Relaxed structures: Co3NiSi8

The amount of Ge in Co3NiSi8 was varied, by putting it in place of one Si atom (next to 2 Co and 2 Ni) in cells of 48, 24 and 12 atoms. In each cell the atoms and the lattice relaxed.

Ge substituting for Si (next to 2 Co and 2 Ni) in Co3NiSi8 (Cmmm), 3.12% Ge, relaxed in PBEsol:
{"group": "Imm2", "cell": {"a": 7.537, "b": 15.092, "c": 10.652}, "sites": [["Co", "4c", 0.2467, 0, 0.7478], ["Co", "4c", 0.2498, 0, 0.2503], ["Co", "4d", 0, 0.1249, 0.0004], ["Co", "4d", 0, 0.3747, 0.9997], ["Co", "8e", 0.2498, 0.25, 0.2499], ["Ge", "2b", 0, 0.5, 0.3737], ["Ni", "4d", 0, 0.1251, 0.4994], ["Ni", "4d", 0, 0.3729, 0.5024], ["Si", "2a", 0, 0, 0.1246], ["Si", "2a", 0, 0, 0.3724], ["Si", "2a", 0, 0, 0.6262], ["Si", "2a", 0, 0, 0.8756], ["Si", "2b", 0, 0.5, 0.1219], ["Si", "2b", 0, 0.5, 0.63], ["Si", "2b", 0, 0.5, 0.8758], ["Si", "4d", 0, 0.2492, 0.6283], ["Si", "4d", 0, 0.2499, 0.3721], ["Si", "4d", 0, 0.25, 0.1243], ["Si", "4d", 0, 0.2501, 0.8756], ["Si", "8e", 0.2444, 0.126, 0.8738], ["Si", "8e", 0.2463, 0.125, 0.1265], ["Si", "8e", 0.2466, 0.3749, 0.8738], ["Si", "8e", 0.2468, 0.3748, 0.1257]]}

Ge substituting for Si (next to 2 Co and 2 Ni) in Co3NiSi8 (Cmmm), 6.25% Ge, relaxed in PBEsol:
24
Lattice="0 0 7.5488 3.7754 -5.3391 -3.7744 3.7754 5.3391 3.7744" pbc="T T T"
Co 3.775 -5.337 -3.77
Si 3.775 -4.011 -1.887
Co 1.89 -2.673 -1.887
Co 3.775 -5.337 -0.004
Si 1.845 -1.348 -0.015
Si 5.706 -1.348 -0.015
Si 3.775 -4.034 1.887
Ge 3.775 -1.35 1.887
Si 3.775 1.385 1.887
Co 1.886 2.667 1.887
Si 1.845 -1.348 3.79
Si 5.706 -1.348 3.79
Ni 3.775 0.019 3.803
Si 1.86 1.346 3.774
Si 5.691 1.346 3.774
Si 3.775 -1.367 5.662
Si 3.775 1.367 5.662
Co 1.911 2.652 5.662
Co 5.64 2.652 5.662
Si 3.775 4.01 5.662
Ni 3.775 0.019 7.52
Si 1.86 1.346 7.549
Si 5.691 1.346 7.549
Si 3.775 4.011 9.436

Ge substituting for Si (next to 2 Co and 2 Ni) in Co3NiSi8 (Cmmm), 12.5% Ge, relaxed in PBEsol:
12
Lattice="0 0 -3.7786 -3.7924 -5.3559 0 -3.7924 5.3559 0" pbc="T T T"
Si -3.792 -4.043 -1.889
Ge -3.792 -1.36 -1.889
Si -3.792 1.394 -1.889
Co -5.668 2.658 -1.889
Co -1.917 2.658 -1.889
Si -3.792 4.019 -1.889
Co -3.792 -5.355 0
Si -5.749 -1.355 0
Si -1.836 -1.355 0
Ni -3.792 0.043 0
Si -5.719 1.347 0
Si -1.866 1.347 0
